Relaxed structures: TiVO4

Films of TiVO4 with (100) faces were cut to different thicknesses. Each has the bulk's composition, and bare surfaces. The in-plane lattice was held at the bulk's, and all atoms relaxed.

The (100) surface of TiVO4 (I-4m2), 3.8 Å film, spin-polarized, relaxed in PBE (Quantum ESPRESSO):
12
Lattice="3.7623 0 0 0 9.56 0 0 0 14.885" pbc="T T F"
O 0 8.984 6.328
O 1.881 3.049 6.367
O 1.881 6.734 6.536
O 0 5.141 6.663
Ti 0 7.133 6.884
V 1.881 4.809 6.952
V 0 0.029 7.933
Ti 1.881 2.353 8.001
O 1.881 0.361 8.222
O 0 1.954 8.349
O 0 7.829 8.518
O 1.881 4.204 8.557

The (100) surface of TiVO4 (I-4m2), 5.7 Å film, spin-polarized, relaxed in PBE (Quantum ESPRESSO):
18
Lattice="3.7623 0 0 0 9.56 0 0 0 16.7699" pbc="T T F"
O 1.881 6.838 6.112
O 0 5.13 6.243
Ti 0 7.188 6.545
O 0 8.993 6.579
V 1.881 4.831 6.666
O 1.881 3.069 6.765
O 1.881 0.221 8.385
O 0 1.761 8.385
Ti 1.881 2.147 8.385
O 1.881 5.124 8.385
O 0 7.232 8.385
V 0 9.408 8.385
O 1.881 3.069 10.005
V 1.881 4.831 10.104
Ti 0 7.188 10.225
O 0 8.993 10.191
O 0 5.13 10.527
O 1.881 6.838 10.658

The (100) surface of TiVO4 (I-4m2), 7.5 Å film, spin-polarized, relaxed in PBE (Quantum ESPRESSO):
24
Lattice="3.7623 0 0 0 9.56 0 0 0 18.6549" pbc="T T F"
O 1.881 6.72 6.282
O 1.881 3.099 6.441
O 0 8.982 6.45
O 0 5.139 6.51
Ti 0 7.124 6.707
V 1.881 4.799 6.819
V 0 0.005 8.112
O 1.881 0.432 8.229
O 0 1.956 8.186
Ti 1.881 2.362 8.199
O 1.881 4.485 8.528
O 0 7.477 8.456
O 0 9.265 10.127
O 1.881 2.697 10.199
O 0 5.212 10.426
V 1.881 4.785 10.543
O 1.881 6.736 10.469
Ti 0 7.142 10.456
V 0 0.018 11.836
Ti 1.881 2.344 11.948
O 1.881 0.359 12.145
O 1.881 4.202 12.205
O 0 7.879 12.213
O 0 1.94 12.373
